Relaxed structures: InGa2

In InGa2, every In atom was replaced by Al, Cd or Pb. Each began in the structure of InGa2, and the atoms and the lattice relaxed within its symmetry.

InGa2 (I4/mmm), unstable to distortion according to a learned potential, relaxed in BEEF-vdW (VASP) (doubtful: the k-mesh, or the interpolation on it, may be too coarse):
{"group": "I4/mmm", "cell": {"a": 3.244, "c": 12.921}, "sites": [["Ga", "4e", 0, 0, 0.3223], ["In", "2a", 0, 0, 0]]}

AlGa2 (I4/mmm), unstable to distortion according to a learned potential, relaxed in r2SCAN (our DFT code) (doubtful: the k-mesh, or the interpolation on it, may be too coarse):
{"group": "I4/mmm", "cell": {"a": 2.937, "c": 11.798}, "sites": [["Al", "2a", 0, 0, 0], ["Ga", "4e", 0, 0, 0.3362]]}

AlGa2 (I4/mmm), unstable to distortion according to a learned potential, relaxed in PBEsol (our DFT code) (doubtful: the k-mesh, or the interpolation on it, may be too coarse):
{"group": "I4/mmm", "cell": {"a": 2.951, "c": 11.752}, "sites": [["Al", "2a", 0, 0, 0], ["Ga", "4e", 0, 0, 0.335]]}

AlGa2 (I4/mmm), unstable to distortion according to a learned potential, relaxed in BEEF-vdW (VASP) (doubtful: the k-mesh, or the interpolation on it, may be too coarse):
{"group": "I4/mmm", "cell": {"a": 3.006, "c": 12.056}, "sites": [["Al", "2a", 0, 0, 0], ["Ga", "4e", 0, 0, 0.3378]]}

AlGa2 (I4/mmm), unstable to distortion according to a learned potential, relaxed in r2SCAN+SOC (our DFT code) (doubtful: the k-mesh, or the interpolation on it, may be too coarse):
{"group": "I4/mmm", "cell": {"a": 2.936, "c": 11.805}, "sites": [["Al", "2a", 0, 0, 0], ["Ga", "4e", 0, 0, 0.3362]]}

AlGa2 (I4/mmm), unstable to distortion according to a learned potential, relaxed in HSE06 (our DFT code) (doubtful: the k-mesh, or the interpolation on it, may be too coarse):
{"group": "I4/mmm", "cell": {"a": 2.989, "c": 11.843}, "sites": [["Al", "2a", 0, 0, 0], ["Ga", "4e", 0, 0, 0.3351]]}

CdGa2 (I4/mmm), relaxed in r2SCAN (our DFT code) (doubtful: the k-mesh, or the interpolation on it, may be too coarse):
{"group": "I4/mmm", "cell": {"a": 3.083, "c": 12.207}, "sites": [["Cd", "2a", 0, 0, 0], ["Ga", "4e", 0, 0, 0.3259]]}

CdGa2 (I4/mmm), relaxed in BEEF-vdW (VASP) (doubtful: the k-mesh, or the interpolation on it, may be too coarse):
{"group": "I4/mmm", "cell": {"a": 3.17, "c": 12.757}, "sites": [["Cd", "2a", 0, 0, 0], ["Ga", "4e", 0, 0, 0.326]]}

CdGa2 (I4/mmm), relaxed in r2SCAN+SOC (our DFT code) (doubtful: the k-mesh, or the interpolation on it, may be too coarse):
{"group": "I4/mmm", "cell": {"a": 3.082, "c": 12.198}, "sites": [["Cd", "2a", 0, 0, 0], ["Ga", "4e", 0, 0, 0.3259]]}

CdGa2 (I4/mmm), relaxed in HSE06 (our DFT code) (doubtful: it relaxed to a cell whose proportions differ from the given one's by over 8%):
{"group": "I4/mmm", "cell": {"a": 3.017, "c": 13.204}, "sites": [["Cd", "2a", 0, 0, 0], ["Ga", "4e", 0, 0, 0.3276]]}

PbGa2 (I4/mmm), relaxed in PBEsol (our DFT code) (doubtful: the k-mesh, or the interpolation on it, may be too coarse):
{"group": "I4/mmm", "cell": {"a": 3.476, "c": 11.031}, "sites": [["Ga", "4e", 0, 0, 0.3112], ["Pb", "2a", 0, 0, 0]]}

PbGa2 (I4/mmm), relaxed in BEEF-vdW (VASP) (doubtful: the k-mesh, or the interpolation on it, may be too coarse):
{"group": "I4/mmm", "cell": {"a": 3.587, "c": 11.485}, "sites": [["Ga", "4e", 0, 0, 0.3123], ["Pb", "2a", 0, 0, 0]]}

PbGa2 (I4/mmm), relaxed in r2SCAN+SOC (our DFT code) (doubtful: it relaxed to a cell whose proportions differ from the given one's by over 8%):
{"group": "I4/mmm", "cell": {"a": 3.371, "c": 12.066}, "sites": [["Ga", "4e", 0, 0, 0.3108], ["Pb", "2a", 0, 0, 0]]}

PbGa2 (I4/mmm), relaxed in HSE06 (our DFT code) (doubtful: the k-mesh, or the interpolation on it, may be too coarse):
{"group": "I4/mmm", "cell": {"a": 3.444, "c": 11.601}, "sites": [["Ga", "4e", 0, 0, 0.3129], ["Pb", "2a", 0, 0, 0]]}

AlGa2 (I4/mmm), held on the lattice of InGa2, relaxed in r2SCAN (our DFT code):
{"group": "I4/mmm", "cell": {"a": 3.141, "c": 12.602}, "sites": [["Al", "2a", 0, 0, 0], ["Ga", "4e", 0, 0, 0.3428]]}

AlGa2 (I4/mmm), held on the lattice of InGa2, relaxed in PBEsol (our DFT code):
{"group": "I4/mmm", "cell": {"a": 3.125, "c": 12.518}, "sites": [["Al", "2a", 0, 0, 0], ["Ga", "4e", 0, 0, 0.3375]]}

AlGa2 (I4/mmm), held on the lattice of InGa2, relaxed in BEEF-vdW (VASP):
{"group": "I4/mmm", "cell": {"a": 3.245, "c": 12.911}, "sites": [["Al", "2a", 0, 0, 0], ["Ga", "4e", 0, 0, 0.3498]]}

AlGa2 (I4/mmm), held on the lattice of InGa2, relaxed in r2SCAN+SOC (our DFT code):
{"group": "I4/mmm", "cell": {"a": 3.139, "c": 12.606}, "sites": [["Al", "2a", 0, 0, 0], ["Ga", "4e", 0, 0, 0.3424]]}

AlGa2 (I4/mmm), held on the lattice of InGa2, relaxed in HSE06 (our DFT code):
{"group": "I4/mmm", "cell": {"a": 3.166, "c": 12.728}, "sites": [["Al", "2a", 0, 0, 0], ["Ga", "4e", 0, 0, 0.3377]]}
